Relaxed structures: BaAcO2I

In BaAcO2I, a fraction x of the Ac atoms was replaced by La. Every composition used one cell of 10 atoms with 2 of these sites, and the atoms and the lattice relaxed.

BaAcO2I (I4mm), relaxed in r2SCAN (VASP):
{"group": "I4mm", "cell": {"a": 4.359, "c": 14.408}, "sites": [["Ac", "2a", 0, 0, 0.667], ["Ba", "2a", 0, 0, 0], ["I", "2a", 0, 0, 0.3326], ["O", "4b", 0, 0.5, 0.095]]}

BaAcO2I (I4mm), relaxed in PBEsol (VASP):
{"group": "I4mm", "cell": {"a": 4.303, "c": 14.152}, "sites": [["Ac", "2a", 0, 0, 0.6691], ["Ba", "2a", 0, 0, 0.9991], ["I", "2a", 0, 0, 0.3315], ["O", "4b", 0, 0.5, 0.095]]}

BaAcO2I (I4mm), relaxed in optPBE-vdW (VASP):
{"group": "I4mm", "cell": {"a": 4.384, "c": 14.426}, "sites": [["Ac", "2a", 0, 0, 0.6671], ["Ba", "2a", 0, 0, 0.9995], ["I", "2a", 0, 0, 0.3332], ["O", "4b", 0, 0.5, 0.0949]]}

Ba2LaAcO4I2 (Amm2), relaxed in PBEsol (VASP):
{"group": "Amm2", "cell": {"a": 6.029, "b": 6.029, "c": 14.082}, "sites": [["Ac", "2b", 0.5, 0, 0.1715], ["Ba", "2a", 0, 0, 0.9983], ["Ba", "2b", 0.5, 0, 0.4988], ["I", "2a", 0, 0, 0.3306], ["I", "2b", 0.5, 0, 0.8309], ["La", "2a", 0, 0, 0.6635], ["O", "8f", 0.2474, 0.2474, 0.5964]]}

Ba2LaAcO4I2 (Amm2), relaxed in optPBE-vdW (VASP):
{"group": "Amm2", "cell": {"a": 6.144, "b": 6.144, "c": 14.352}, "sites": [["Ac", "2b", 0.5, 0, 0.1697], ["Ba", "2a", 0, 0, 0.9987], ["Ba", "2b", 0.5, 0, 0.4992], ["I", "2a", 0, 0, 0.3323], ["I", "2b", 0.5, 0, 0.8326], ["La", "2a", 0, 0, 0.6615], ["O", "8f", 0.2475, 0.2475, 0.5963]]}

BaLaO2I (I4mm), relaxed in r2SCAN (VASP):
{"group": "I4mm", "cell": {"a": 4.275, "c": 14.244}, "sites": [["Ba", "2a", 0, 0, 0.9987], ["I", "2a", 0, 0, 0.3307], ["La", "2a", 0, 0, 0.6642], ["O", "4b", 0, 0.5, 0.098]]}

BaLaO2I (I4mm), relaxed in PBEsol (VASP):
{"group": "I4mm", "cell": {"a": 4.22, "c": 13.991}, "sites": [["Ba", "2a", 0, 0, 0.9979], ["I", "2a", 0, 0, 0.3293], ["La", "2a", 0, 0, 0.6664], ["O", "4b", 0, 0.5, 0.098]]}

BaLaO2I (I4mm), relaxed in optPBE-vdW (VASP):
{"group": "I4mm", "cell": {"a": 4.302, "c": 14.259}, "sites": [["Ba", "2a", 0, 0, 0.9983], ["I", "2a", 0, 0, 0.3311], ["La", "2a", 0, 0, 0.6644], ["O", "4b", 0, 0.5, 0.0979]]}
